Relaxed structures: K2AcSbTe4

In K2AcSbTe4, every Te atom was replaced by S or Se. Each began in the structure of K2AcSbTe4, and the atoms and the lattice relaxed within its symmetry.

K2AcSbTe4 (P2/m), relaxed in PBEsol (our DFT code):
{"group": "P2/m", "cell": {"a": 8.031, "b": 4.614, "c": 8.54, "beta": 108.18}, "sites": [["Ac", "1f", 0, 0.5, 0.5], ["K", "1a", 0, 0, 0], ["K", "1e", 0.5, 0.5, 0], ["Sb", "1g", 0.5, 0, 0.5], ["Te", "2m", 0.2581, 0, 0.7203], ["Te", "2n", 0.28, 0.5, 0.2895]]}

K2AcSbTe4 (P2/m), relaxed in BLYP (VASP):
{"group": "P2/m", "cell": {"a": 8.338, "b": 4.821, "c": 8.88, "beta": 108.34}, "sites": [["Ac", "1f", 0, 0.5, 0.5], ["K", "1a", 0, 0, 0], ["K", "1e", 0.5, 0.5, 0], ["Sb", "1g", 0.5, 0, 0.5], ["Te", "2m", 0.2525, 0, 0.7182], ["Te", "2n", 0.2762, 0.5, 0.2894]]}

K2AcSbTe4 (P2/m), relaxed in mBEEF (VASP):
{"group": "P2/m", "cell": {"a": 8.119, "b": 4.683, "c": 8.672, "beta": 108.2}, "sites": [["Ac", "1f", 0, 0.5, 0.5], ["K", "1a", 0, 0, 0], ["K", "1e", 0.5, 0.5, 0], ["Sb", "1g", 0.5, 0, 0.5], ["Te", "2m", 0.2556, 0, 0.7166], ["Te", "2n", 0.2804, 0.5, 0.293]]}

K2AcSbTe4 (P2/m), relaxed in r2SCAN+SOC (our DFT code):
{"group": "P2/m", "cell": {"a": 8.127, "b": 4.679, "c": 8.646, "beta": 108.23}, "sites": [["Ac", "1f", 0, 0.5, 0.5], ["K", "1a", 0, 0, 0], ["K", "1e", 0.5, 0.5, 0], ["Sb", "1g", 0.5, 0, 0.5], ["Te", "2m", 0.257, 0, 0.7207], ["Te", "2n", 0.2789, 0.5, 0.2887]]}

K2AcSbS4 (P2/m), unstable to distortion according to a learned potential, relaxed in PBEsol (our DFT code):
{"group": "P2/m", "cell": {"a": 7.282, "b": 4.204, "c": 7.671, "beta": 108.37}, "sites": [["Ac", "1f", 0, 0.5, 0.5], ["K", "1a", 0, 0, 0], ["K", "1e", 0.5, 0.5, 0], ["S", "2m", 0.2547, 0, 0.714], ["S", "2n", 0.2778, 0.5, 0.2922], ["Sb", "1g", 0.5, 0, 0.5]]}

K2AcSbS4 (P2/m), unstable to distortion according to a learned potential, relaxed in BLYP (VASP):
{"group": "P2/m", "cell": {"a": 7.496, "b": 4.355, "c": 7.937, "beta": 108.44}, "sites": [["Ac", "1f", 0, 0.5, 0.5], ["K", "1a", 0, 0, 0], ["K", "1e", 0.5, 0.5, 0], ["S", "2m", 0.2503, 0, 0.7126], ["S", "2n", 0.2752, 0.5, 0.2918], ["Sb", "1g", 0.5, 0, 0.5]]}

K2AcSbS4 (P2/m), unstable to distortion according to a learned potential, relaxed in mBEEF (VASP):
{"group": "P2/m", "cell": {"a": 7.335, "b": 4.251, "c": 7.789, "beta": 108.33}, "sites": [["Ac", "1f", 0, 0.5, 0.5], ["K", "1a", 0, 0, 0], ["K", "1e", 0.5, 0.5, 0], ["S", "2m", 0.252, 0, 0.7113], ["S", "2n", 0.2773, 0.5, 0.294], ["Sb", "1g", 0.5, 0, 0.5]]}

K2AcSbS4 (P2/m), unstable to distortion according to a learned potential, relaxed in r2SCAN+SOC (our DFT code):
{"group": "P2/m", "cell": {"a": 7.347, "b": 4.25, "c": 7.755, "beta": 108.4}, "sites": [["Ac", "1f", 0, 0.5, 0.5], ["K", "1a", 0, 0, 0], ["K", "1e", 0.5, 0.5, 0], ["S", "2m", 0.2544, 0, 0.7142], ["S", "2n", 0.2777, 0.5, 0.2918], ["Sb", "1g", 0.5, 0, 0.5]]}

K2AcSbSe4 (P2/m), unstable to distortion according to a learned potential, relaxed in PBEsol (our DFT code):
{"group": "P2/m", "cell": {"a": 7.544, "b": 4.354, "c": 7.988, "beta": 108.32}, "sites": [["Ac", "1f", 0, 0.5, 0.5], ["K", "1a", 0, 0, 0], ["K", "1e", 0.5, 0.5, 0], ["Sb", "1g", 0.5, 0, 0.5], ["Se", "2m", 0.2555, 0, 0.7174], ["Se", "2n", 0.2777, 0.5, 0.2898]]}

K2AcSbSe4 (P2/m), unstable to distortion according to a learned potential, relaxed in BLYP (VASP):
{"group": "P2/m", "cell": {"a": 7.798, "b": 4.527, "c": 8.287, "beta": 108.41}, "sites": [["Ac", "1f", 0, 0.5, 0.5], ["K", "1a", 0, 0, 0], ["K", "1e", 0.5, 0.5, 0], ["Sb", "1g", 0.5, 0, 0.5], ["Se", "2m", 0.2507, 0, 0.7156], ["Se", "2n", 0.2749, 0.5, 0.2898]]}

K2AcSbSe4 (P2/m), unstable to distortion according to a learned potential, relaxed in mBEEF (VASP):
{"group": "P2/m", "cell": {"a": 7.606, "b": 4.408, "c": 8.105, "beta": 108.3}, "sites": [["Ac", "1f", 0, 0.5, 0.5], ["K", "1a", 0, 0, 0], ["K", "1e", 0.5, 0.5, 0], ["Sb", "1g", 0.5, 0, 0.5], ["Se", "2m", 0.2527, 0, 0.7145], ["Se", "2n", 0.2773, 0.5, 0.292]]}

K2AcSbSe4 (P2/m), unstable to distortion according to a learned potential, relaxed in r2SCAN+SOC (our DFT code):
{"group": "P2/m", "cell": {"a": 7.615, "b": 4.403, "c": 8.073, "beta": 108.36}, "sites": [["Ac", "1f", 0, 0.5, 0.5], ["K", "1a", 0, 0, 0], ["K", "1e", 0.5, 0.5, 0], ["Sb", "1g", 0.5, 0, 0.5], ["Se", "2m", 0.255, 0, 0.7177], ["Se", "2n", 0.2773, 0.5, 0.2893]]}

K2AcSbSe4 (P2/m), held on the lattice of K2AcSbTe4, relaxed in r2SCAN (our DFT code):
{"group": "P2/m", "cell": {"a": 8.129, "b": 4.681, "c": 8.644, "beta": 108.24}, "sites": [["Ac", "1f", 0, 0.5, 0.5], ["K", "1a", 0, 0, 0], ["K", "1e", 0.5, 0.5, 0], ["Sb", "1g", 0.5, 0, 0.5], ["Se", "2m", 0.2464, 0, 0.6959], ["Se", "2n", 0.2827, 0.5, 0.3089]]}

K2AcSbSe4 (P2/m), held on the lattice of K2AcSbTe4, relaxed in PBEsol (our DFT code):
{"group": "P2/m", "cell": {"a": 8.031, "b": 4.614, "c": 8.54, "beta": 108.18}, "sites": [["Ac", "1f", 0, 0.5, 0.5], ["K", "1a", 0, 0, 0], ["K", "1e", 0.5, 0.5, 0], ["Sb", "1g", 0.5, 0, 0.5], ["Se", "2m", 0.2469, 0, 0.6952], ["Se", "2n", 0.2833, 0.5, 0.3099]]}

K2AcSbSe4 (P2/m), held on the lattice of K2AcSbTe4, relaxed in BLYP (VASP):
{"group": "P2/m", "cell": {"a": 8.337, "b": 4.822, "c": 8.88, "beta": 108.35}, "sites": [["Ac", "1f", 0, 0.5, 0.5], ["K", "1a", 0, 0, 0], ["K", "1e", 0.5, 0.5, 0], ["Sb", "1g", 0.5, 0, 0.5], ["Se", "2m", 0.2408, 0, 0.6948], ["Se", "2n", 0.2786, 0.5, 0.3086]]}

K2AcSbSe4 (P2/m), held on the lattice of K2AcSbTe4, relaxed in mBEEF (VASP):
{"group": "P2/m", "cell": {"a": 8.119, "b": 4.683, "c": 8.671, "beta": 108.2}, "sites": [["Ac", "1f", 0, 0.5, 0.5], ["K", "1a", 0, 0, 0], ["K", "1e", 0.5, 0.5, 0], ["Sb", "1g", 0.5, 0, 0.5], ["Se", "2m", 0.2442, 0, 0.6949], ["Se", "2n", 0.2818, 0.5, 0.3097]]}

K2AcSbSe4 (P2/m), held on the lattice of K2AcSbTe4, relaxed in r2SCAN+SOC (our DFT code):
{"group": "P2/m", "cell": {"a": 8.127, "b": 4.679, "c": 8.647, "beta": 108.23}, "sites": [["Ac", "1f", 0, 0.5, 0.5], ["K", "1a", 0, 0, 0], ["K", "1e", 0.5, 0.5, 0], ["Sb", "1g", 0.5, 0, 0.5], ["Se", "2m", 0.246, 0, 0.696], ["Se", "2n", 0.2823, 0.5, 0.3088]]}
